Relaxed structures: Hf2Au

The outermost plane of Hf on both faces of a (001) film of Hf2Au was replaced by Mn or Zr. The film has 6 atoms in its cell. They relaxed, at the in-plane lattice that an earlier step gave it.

A (001) film of Hf2Au, about 12 Å thick, relaxed in PBEsol (VASP):
6
Lattice="3.2058 0 0 0 3.2058 0 0 0 22.4903" pbc="T T F"
Hf 0 0 6.58
Au 1.603 1.603 8.406
Hf 0 0 10.236
Hf 1.603 1.603 12.255
Au 0 0 14.084
Hf 1.603 1.603 15.911

A (001) film of Hf2Au, about 12 Å thick, with Mn for the outermost Hf, spin-polarized, relaxed in PBEsol (VASP):
6
Lattice="3.2058 0 0 0 3.2058 0 0 0 22.3318" pbc="T T F"
Mn 0 0 6.821
Au 1.603 1.603 8.252
Hf 0 0 10.141
Hf 1.603 1.603 12.191
Au 0 0 14.08
Mn 1.603 1.603 15.511

A (001) film of Hf2Au, about 12 Å thick, with Zr for the outermost Hf, relaxed in PBEsol (VASP):
6
Lattice="3.2058 0 0 0 3.2058 0 0 0 22.3318" pbc="T T F"
Zr 0 0 6.462
Au 1.603 1.603 8.36
Hf 0 0 10.155
Hf 1.603 1.603 12.176
Au 0 0 13.971
Zr 1.603 1.603 15.87
